Relaxed structures: Mg2MnRh3

One point defect at a time was put into Mg2MnRh3: Mg vacancy; Mn vacancy; Mn-on-Rh antisite (8-fold site). The perfect cell has 24 atoms. Its lattice was held, and the atoms relaxed.

Mg2MnRh3 (P4/mmm), spin-polarized, relaxed in PBEsol:
{"group": "P4/mmm", "cell": {"a": 3.036, "c": 9.188}, "sites": [["Mg", "2g", 0, 0, 0.3323], ["Mn", "1a", 0, 0, 0], ["Rh", "1d", 0.5, 0.5, 0.5], ["Rh", "2h", 0.5, 0.5, 0.1532]]}

A neutral Mg vacancy in Mg2MnRh3 (P4/mmm), 24-atom cell, spin-polarized, relaxed in PBEsol:
{"group": "I4mm", "cell": {"a": 6.073, "c": 18.375}, "sites": [["Mg", "2a", 0, 0, 0.1618], ["Mg", "2a", 0, 0, 0.6733], ["Mg", "2a", 0, 0, 0.8324], ["Mg", "4b", 0, 0.5, 0.1679], ["Mg", "4b", 0, 0.5, 0.3351], ["Mn", "2a", 0, 0, 0.4994], ["Mn", "2a", 0, 0, 0.9939], ["Mn", "4b", 0, 0.5, 0.4978], ["Rh", "8c", 0.2341, 0.2341, 0.2558], ["Rh", "8c", 0.2404, 0.2404, 0.42], ["Rh", "8c", 0.2479, 0.2479, 0.5752]]}

A neutral Mg vacancy in Mg2MnRh3 (P4/mmm), 24-atom cell, spin-polarized, relaxed in r2SCAN:
{"group": "I4mm", "cell": {"a": 6.134, "c": 18.428}, "sites": [["Mg", "2a", 0, 0, 0.1629], ["Mg", "2a", 0, 0, 0.6728], ["Mg", "2a", 0, 0, 0.8323], ["Mg", "4b", 0, 0.5, 0.1681], ["Mg", "4b", 0, 0.5, 0.3342], ["Mn", "2a", 0, 0, 0.4999], ["Mn", "2a", 0, 0, 0.9942], ["Mn", "4b", 0, 0.5, 0.4984], ["Rh", "8c", 0.2362, 0.2362, 0.2547], ["Rh", "8c", 0.2409, 0.2409, 0.4173], ["Rh", "8c", 0.2487, 0.2487, 0.5787]]}

A neutral Mn vacancy in Mg2MnRh3 (P4/mmm), 24-atom cell, spin-polarized, relaxed in PBEsol:
{"group": "I4/mmm", "cell": {"a": 6.073, "c": 18.375}, "sites": [["Mg", "4e", 0, 0, 0.1684], ["Mg", "4e", 0, 0, 0.3407], ["Mg", "8g", 0, 0.5, 0.1649], ["Mn", "2b", 0, 0, 0.5], ["Mn", "4c", 0, 0.5, 0], ["Rh", "8f", 0.25, 0.25, 0.25], ["Rh", "16m", 0.2382, 0.2382, 0.0736]]}

A neutral Mn vacancy in Mg2MnRh3 (P4/mmm), 24-atom cell, spin-polarized, relaxed in r2SCAN:
{"group": "I4/mmm", "cell": {"a": 6.134, "c": 18.428}, "sites": [["Mg", "4e", 0, 0, 0.1698], ["Mg", "4e", 0, 0, 0.3409], ["Mg", "8g", 0, 0.5, 0.1653], ["Mn", "2b", 0, 0, 0.5], ["Mn", "4c", 0, 0.5, 0], ["Rh", "8f", 0.25, 0.25, 0.25], ["Rh", "16m", 0.2354, 0.2354, 0.0753]]}

A neutral Mn-on-Rh antisite (8-fold site) in Mg2MnRh3 (P4/mmm), 24-atom cell, spin-polarized, relaxed in PBEsol:
{"group": "Fmmm", "cell": {"a": 8.588, "b": 8.588, "c": 18.375}, "sites": [["Mg", "16m", 0, 0.2436, 0.0862], ["Mg", "16n", 0.2436, 0, 0.0861], ["Mn", "4b", 0, 0, 0.5], ["Mn", "8c", 0, 0.25, 0.25], ["Mn", "8d", 0.25, 0, 0.25], ["Rh", "4a", 0, 0, 0], ["Rh", "8e", 0.25, 0.25, 0], ["Rh", "8i", 0, 0, 0.1757], ["Rh", "8i", 0, 0, 0.3293], ["Rh", "16j", 0.25, 0.25, 0.1737]]}

A neutral Mn-on-Rh antisite (8-fold site) in Mg2MnRh3 (P4/mmm), 24-atom cell, spin-polarized, relaxed in r2SCAN:
{"group": "Fmmm", "cell": {"a": 8.674, "b": 8.674, "c": 18.428}, "sites": [["Mg", "16m", 0, 0.2417, 0.0866], ["Mg", "16n", 0.2416, 0, 0.0865], ["Mn", "4b", 0, 0, 0.5], ["Mn", "8c", 0, 0.25, 0.25], ["Mn", "8d", 0.25, 0, 0.25], ["Rh", "4a", 0, 0, 0], ["Rh", "8e", 0.25, 0.25, 0], ["Rh", "8i", 0, 0, 0.1736], ["Rh", "8i", 0, 0, 0.3336], ["Rh", "16j", 0.25, 0.25, 0.171]]}
